MgTiGe2O7 (C2)

MgTiGe2O7 was modelled from CaTiGe2O7 (C2) by replacing Ca by Mg.

How was it computed?
We optimised the atoms and lattice with plane-wave HSE06 in VASP, keeping the symmetry. For comparison we relaxed it with r2SCAN (VASP) and the machine-learned potential SevenNet-0.

Computing times, on virtual CPUs of a shared AMD EPYC server
Method | k-points | One run
HSE06 (VASP) | 3×3×3 | 8.8 min on 16 CPUs
r2SCAN (VASP) | 5×5×5 | 3.3 min on 4 CPUs
HSE06+BSE (VASP) | 5×5×6 | 16 min on 16 CPUs
SevenNet-0 | n/a | under 1 s on 1 CPU
One run is the wall time to compute the 11-atom cell from scratch, at fixed geometry with those k-points, plus any analysis of its bands, orbitals and charges, which differs between methods. Semilocal runs correct the energies, forces and stresses of HSE06 (VASP) for a coarse k-mesh, and a single run's time leaves them out. The time of a method with +BSE in its name includes its semilocal bands and screening, but not the run whose gap it borrows.

A machine-learned potential finds that this structure, once disturbed, distorts and gains at least 16 meV per atom. The HSE06 k-mesh is coarse, which can put its gap about 0.05 eV off.

Where are the atoms?
The crystal is monoclinic (C2). Its primitive cell in POSCAR format:
MgTiGe2O7
1.0
-5.2766 0.043 -0.128
1.1311 -5.1542 -0.128
0.6323 0.7796 4.7422
O Mg Ti Ge
7 1 1 2
Direct
0.8071 0.1929 0.5
0.2954 0.8836 0.2669
0.1164 0.7046 0.7331
0.7112 0.6272 0.2424
0.3728 0.2888 0.7576
0.625 0.8724 0.8351
0.1276 0.375 0.1649
0.0151 0.9849 0
0.3979 0.6021 0
0.9512 0.4939 0.4126
0.5061 0.0488 0.5874

Mg has 4 O at 2.01 to 2.03 Å; Ti has 6 O at 1.84 to 2.04 Å; Ge has 4 O at 1.74 to 1.75 Å.

What is known of its stability?
At 0 K, SevenNet-0 finds it unstable, with imaginary vibration at the zone centre (down to 114i cm⁻¹).

What does the calculation predict?
Property | Method and value
Band gap (eV) | HSE06 gives 5.29, r2SCAN gives 3.90
Formation energy (eV/atom) | HSE06 gives −2.384, r2SCAN gives −2.481, SevenNet-0 gives −2.276
Volume per atom (Å³) | HSE06 gives 11.61, r2SCAN gives 11.67, SevenNet-0 gives 12.02

In HSE06 the gap is indirect; the valence edge is mainly O p. Excitons were added by the Bethe-Salpeter equation (HSE06+BSE, in VASP), on r2SCAN bands moved rigidly to the gap of HSE06. In tests, such excitons' binding energies lay 10 to 90% above those of published calculations. The ions are held still. In a polar crystal their screening weakens the real binding, at times severalfold if it is well under 1 eV. The equation's k-mesh and limited bands can put its refractive index 5% off, or 10% near the absorption edge. HSE06's gap is often 1 to 3 eV too narrow in a wide-gap crystal, and about 1 eV in a thin film, which puts the excitons too low by as much, and an index up to 15% too high. In HSE06+BSE, the lowest direct exciton's binding energy is 1.55 eV, the lowest bright exciton's energy is 3.93 eV and the mean refractive index at 589 nm is 1.99. The binding energy counts from the smallest direct gap, and that exciton is dark or weak.